Relaxed structures: MgCd2ZnS4

One point defect at a time was put into MgCd2ZnS4: S vacancy (next to 3 Cd and 1 Mg); Cd-on-Zn antisite; Cu interstitial. The perfect cell has 32 atoms. Its lattice was held, and the atoms relaxed.

MgCd2ZnS4 (Pm), relaxed in r2SCAN:
{"group": "Pm", "cell": {"a": 6.599, "b": 4.025, "c": 6.992, "beta": 90.05}, "sites": [["Cd", "1a", 0.0038, 0, 0.6624], ["Cd", "1b", 0.0059, 0.5, 0.1711], ["Mg", "1b", 0.4987, 0.5, 0.8327], ["S", "1a", 0.3883, 0, 0.6562], ["S", "1a", 0.8532, 0, 0.3322], ["S", "1b", 0.3912, 0.5, 0.176], ["S", "1b", 0.8683, 0.5, 0.8353], ["Zn", "1a", 0.4986, 0, 0.3342]]}

A neutral S vacancy (next to 3 Cd and 1 Mg) in MgCd2ZnS4 (Pm), 32-atom cell, relaxed in r2SCAN:
31
Lattice="-6.5953 0 -6.9884 6.602 0 -6.9947 6.5986 -8.0493 -0.0031" pbc="T T T"
S 2.612 -2.005 -12.744
S 5.68 -7.93 -11.851
Zn 3.331 -4.022 -11.659
Cd 6.555 -3.817 -9.524
Cd -0.043 -0.207 -9.521
S 2.669 -8.017 -9.374
S 2.669 -4.056 -9.374
S 2.523 -0.036 -9.418
Cd 0.049 -4.522 -9.011
Mg 3.543 -6.037 -8.185
S 6.073 -6.037 -8.167
Mg 8.752 -6.037 -8.171
S -0.8 -2.182 -8.153
Mg 3.336 -2.002 -8.152
S 5.799 -1.842 -8.156
Mg -3.263 -2.022 -8.149
Cd 0.041 -6.037 -6.405
S 2.667 -6.037 -5.831
Cd 6.635 -2.066 -5.757
Cd 0.036 -1.959 -5.754
S 2.609 -2.02 -5.752
S 9.139 -6.037 -5.743
Cd 6.561 -6.037 -5.618
S -0.922 -4.144 -4.857
Zn 3.325 -8.02 -4.66
Zn 3.325 -4.054 -4.66
Zn 3.327 -0.003 -4.667
S 5.679 -4.018 -4.433
S -0.92 -0.007 -4.43
S 2.519 -3.988 -2.426
Cd 6.644 -7.551 -2.023

A neutral S vacancy (next to 3 Cd and 1 Mg) in MgCd2ZnS4 (Pm), 32-atom cell, relaxed in PBEsol:
31
Lattice="-6.5392 0 -6.952 6.5462 0 -6.9586 6.5427 -7.9956 -0.0033" pbc="T T T"
S 2.585 -1.992 -12.668
S 5.635 -7.874 -11.79
Zn 3.3 -3.994 -11.599
Cd 6.502 -3.797 -9.473
Cd -0.041 -0.201 -9.47
S 2.501 -0.041 -9.384
S 2.632 -7.963 -9.337
S 2.632 -4.03 -9.337
Cd 0.052 -4.494 -8.966
Mg 3.505 -5.997 -8.142
S 6.026 -5.997 -8.124
Mg 8.693 -5.997 -8.127
S -0.777 -2.171 -8.109
Mg -3.238 -2.006 -8.103
Mg 3.304 -1.992 -8.106
S 5.766 -1.827 -8.113
Cd 0.045 -5.997 -6.373
S 2.633 -5.997 -5.796
S 9.063 -5.997 -5.701
Cd 6.574 -2.052 -5.722
S 2.582 -2.006 -5.712
Cd 0.031 -1.946 -5.719
Cd 6.509 -5.997 -5.594
S -0.911 -4.12 -4.831
Zn 3.296 -7.967 -4.642
Zn 3.296 -4.026 -4.642
Zn 3.297 -0.004 -4.644
S 5.635 -3.994 -4.407
S -0.908 -0.004 -4.404
S 2.498 -3.957 -2.429
Cd 6.591 -7.499 -2.014

A neutral Cd-on-Zn antisite in MgCd2ZnS4 (Pm), 32-atom cell, relaxed in r2SCAN:
32
Lattice="-6.5953 0 -6.9884 6.602 0 -6.9947 6.5986 -8.0493 -0.0031" pbc="T T T"
S 2.522 -2.153 -12.842
Zn 3.294 -4.048 -11.654
S -0.935 0 -11.651
Cd 0.034 -4.026 -9.355
S 2.563 -3.999 -9.416
Cd 6.633 -4.024 -9.358
S -3.988 0 -9.376
Cd -0.025 0 -9.309
S 2.502 0 -9.24
Mg 3.292 -5.999 -8.196
Mg -3.307 -2.05 -8.193
S 5.727 -2.007 -8.168
S 5.722 -6.012 -8.131
Mg 9.895 -6.025 -8.136
S -0.877 -2.037 -8.128
Mg 3.296 -2.024 -8.132
S 2.519 -5.896 -5.85
Cd -0.012 -6.011 -5.809
Cd 6.685 -6.013 -5.81
Cd 0.086 -2.036 -5.807
Cd 6.586 -2.038 -5.812
S 9.215 -6.051 -5.746
S 2.617 -1.999 -5.743
S -0.976 -4.005 -4.659
Zn 3.291 -4.002 -4.663
S 5.623 -4.044 -4.662
Cd -3.34 0 -4.669
S -0.818 0 -4.671
Zn 3.316 0 -4.645
S 2.559 -4.05 -2.424
Cd 0.077 0 -2.338
S 5.724 -6.042 -1.176

A neutral Cd-on-Zn antisite in MgCd2ZnS4 (Pm), 32-atom cell, relaxed in PBEsol:
32
Lattice="-6.5392 0 -6.952 6.5462 0 -6.9586 6.5427 -7.9956 -0.0033" pbc="T T T"
S 2.501 -2.135 -12.764
Zn 3.265 -4.021 -11.595
S -0.924 0 -11.592
S 2.535 -3.973 -9.378
Cd 0.03 -3.998 -9.307
Cd 6.573 -3.998 -9.31
S -3.959 0 -9.341
Cd -0.028 0 -9.266
S 2.475 0 -9.209
Mg 3.258 -5.96 -8.151
S 5.687 -5.973 -8.085
Mg 9.806 -5.984 -8.094
Mg -3.284 -2.035 -8.148
S -0.856 -2.022 -8.082
Mg 3.264 -2.012 -8.091
S 5.694 -1.994 -8.122
Cd -0.011 -5.972 -5.776
Cd 6.628 -5.974 -5.777
S 2.497 -5.86 -5.808
Cd 0.085 -2.022 -5.773
Cd 6.532 -2.023 -5.779
S 9.135 -6.01 -5.709
S 2.592 -1.985 -5.706
S -0.962 -3.979 -4.635
Zn 3.262 -3.975 -4.64
S 5.581 -4.017 -4.638
Cd -3.311 0 -4.647
S -0.81 0 -4.645
Zn 3.285 0 -4.624
S 2.532 -4.023 -2.423
Cd 0.074 0 -2.328
S 5.69 -6.002 -1.166

A neutral Cu interstitial in MgCd2ZnS4 (Pm), 32-atom cell, relaxed in r2SCAN:
33
Lattice="-6.5953 0 -6.9884 6.602 0 -6.9947 6.5986 -8.0493 -0.0031" pbc="T T T"
S 2.646 -2.037 -12.71
Zn 3.311 -4.057 -11.609
S -1.006 -0.063 -11.597
Cu -0.916 -2.037 -10.441
Cd 6.634 -4.045 -9.356
S 2.62 -4.063 -9.347
S -4.033 -0.028 -9.348
S 2.62 -0.011 -9.347
Cd 6.721 -7.911 -9.237
Cd 0.123 -4.213 -9.234
S 5.707 -2.037 -8.172
Mg 3.299 -6.081 -8.113
S 5.722 -5.993 -8.056
Mg 9.897 -6.043 -8.116
Mg -3.328 -2.037 -8.11
S -0.882 -2.037 -8.15
Mg 3.279 -2.037 -8.111
Cd 6.738 -2.037 -5.932
Cd 0.085 -6.083 -5.728
S 2.604 -6.074 -5.721
Cd 6.684 -6.041 -5.732
S 9.202 -6.05 -5.724
Cd 0.043 -2.037 -5.741
S 2.571 -2.037 -5.731
S -0.961 -4.068 -4.66
S -0.961 -0.006 -4.66
Zn 3.237 -4.057 -4.627
S 5.589 -4.012 -4.609
Zn -3.291 -0.017 -4.615
Zn 3.237 -0.017 -4.627
S 2.563 -4.047 -2.36
Cd 0.032 -0.03 -2.361
S 5.719 -6.13 -1.065

A neutral Cu interstitial in MgCd2ZnS4 (Pm), 32-atom cell, relaxed in PBEsol:
33
Lattice="-6.5392 0 -6.952 6.5462 0 -6.9586 6.5427 -7.9956 -0.0033" pbc="T T T"
S 2.619 -2.024 -12.638
Zn 3.277 -4.03 -11.554
S -0.984 -0.061 -11.538
Cu -0.921 -2.024 -10.38
S 2.59 -4.036 -9.314
Cd 6.574 -4.017 -9.31
S -4.005 -0.027 -9.314
S 2.59 -0.011 -9.314
Cd 6.659 -7.858 -9.189
Cd 0.116 -4.185 -9.186
Mg 3.262 -6.04 -8.071
Mg 9.805 -6.003 -8.074
Mg -3.304 -2.024 -8.072
S -0.856 -2.024 -8.102
Mg 3.24 -2.024 -8.069
S 5.668 -2.024 -8.127
S 5.686 -5.949 -8.009
Cd 6.677 -2.024 -5.896
Cd 0.091 -6.036 -5.697
S 2.585 -6.029 -5.682
Cd 6.633 -6.007 -5.701
S 9.128 -6.014 -5.685
Cd 0.047 -2.024 -5.704
S 2.551 -2.024 -5.692
S -0.952 -4.04 -4.636
Zn 3.216 -4.024 -4.603
S 5.555 -3.986 -4.586
Zn -3.269 -0.017 -4.596
S -0.952 -0.007 -4.636
Zn 3.216 -0.023 -4.603
S 2.535 -4.02 -2.362
Cd 0.028 -0.031 -2.351
S 5.682 -6.094 -1.054
